Relaxed structures: Zr2VMnGe2

Films of Zr2VMnGe2 with (001) faces were cut to different thicknesses. Each has the bulk's composition, and bare surfaces. The in-plane lattice was held at the bulk's, and all atoms relaxed.

The (001) surface of Zr2VMnGe2 (P-4m2), 7.1 Å film, spin-polarized, relaxed in PBEsol:
6
Lattice="3.7005 0 0 0 3.7005 0 0 0 17.9917" pbc="T T F"
Zr 1.85 0 6.687
Ge 0 1.85 7.281
V 0 0 8.996
Mn 1.85 1.85 8.996
Ge 1.85 0 10.711
Zr 0 1.85 11.305

The (001) surface of Zr2VMnGe2 (P-4m2), 14.1 Å film, spin-polarized, relaxed in PBEsol:
12
Lattice="3.7005 0 0 0 3.7005 0 0 0 25.06" pbc="T T F"
Zr 1.85 0 6.704
Ge 0 1.85 7.249
V 0 0 8.982
Mn 1.85 1.85 9.001
Ge 1.85 0 10.716
Zr 0 1.85 11.492
Zr 1.85 0 13.568
Ge 0 1.85 14.344
V 0 0 16.078
Mn 1.85 1.85 16.059
Ge 1.85 0 17.811
Zr 0 1.85 18.356

The (001) surface of Zr2VMnGe2 (P-4m2), 21.2 Å film, spin-polarized, relaxed in PBEsol (doubtful):
18
Lattice="3.7005 0 0 0 3.7005 0 0 0 32.1282" pbc="T T F"
Zr 1.85 0 6.706
Ge 0 1.85 7.249
V 0 0 8.981
Mn 1.85 1.85 9.001
Ge 1.85 0 10.718
Zr 0 1.85 11.496
Zr 1.85 0 13.571
Ge 0 1.85 14.335
V 0 0 16.064
Mn 1.85 1.85 16.064
Ge 1.85 0 17.794
Zr 0 1.85 18.557
Zr 1.85 0 20.632
Ge 0 1.85 21.41
V 0 0 23.148
Mn 1.85 1.85 23.128
Ge 1.85 0 24.879
Zr 0 1.85 25.422
